Ni2O3 (R-3c)

The starting structure is that of V2O3 (C2/c), with V replaced by Ni.

The geometry is from PBE (our DFT code, 420 eV cutoff) under symmetry constraints. Single-point runs followed with r2SCAN (our DFT code) and the hybrid HSE06 (our DFT code). Values from the machine-learned potential SevenNet-0 follow a separate relaxation.

Computing times, on virtual CPUs of a shared Intel Xeon (Granite Rapids) server
Method | k-points | One run
PBE (our DFT code) | 8×8×8 | 93 s on 2 CPUs
r2SCAN (our DFT code) | 8×8×8 | 1.9 min on 2 CPUs
HSE06 (our DFT code) | 4×4×4 | 6 min on 2 CPUs
SevenNet-0 | n/a | under 1 s on 1 CPU
One run is the wall time to compute the 10-atom cell from scratch, at fixed geometry with those k-points, plus any analysis of its bands, orbitals and charges, which differs between methods.

The density of states is a broadened average over interpolated bands, and can be 20% or more from the value at the Fermi level itself. PBE often misses the gap of magnetic compounds like this one. The spins were started parallel, and another order may lie lower.

The crystal is trigonal (R-3c). Its primitive cell in extended XYZ format, in Å:
10
Lattice="4.2295 -2.4419 0.0187 4.2295 2.4419 0.0187 -2.8392 0 4.4138" pbc="T T T"
O 3.52 -2.174 1.122
O 2.1 2.174 3.329
O 0.81 -0.476 3.323
O 4.809 0.476 1.128
O 2.23 0.476 1.116
O 3.39 -0.476 3.335
Ni 0.686 1.221 4.233
Ni 3.514 1.221 2.425
Ni 4.934 -1.221 0.218
Ni 2.106 -1.221 2.026

At 0 K, SevenNet-0 finds no imaginary vibration in a supercell of 80 atoms.

Property | Method and value
Formation energy (eV/atom) | PBE gives −0.764
Spin moment per atom (μB) | PBE gives 0.20, r2SCAN gives 0.40, HSE06 gives 0.40
Volume per atom (Å³) | PBE gives 9.14, SevenNet-0 gives 9.54
Bulk modulus (GPa) | SevenNet-0 gives 132
Density of states at E_F (states/eV per atom) | PBE gives 0.67, r2SCAN gives 0.31

It has no band gap in PBE, and the states at the Fermi level are mainly Ni d and O p. Local-orbital LDA in the program CP2K disagrees on the spin moment per atom, giving 0.00 μB. AM05 in the program VASP disagrees on the spin moment per atom, giving 0.00 μB.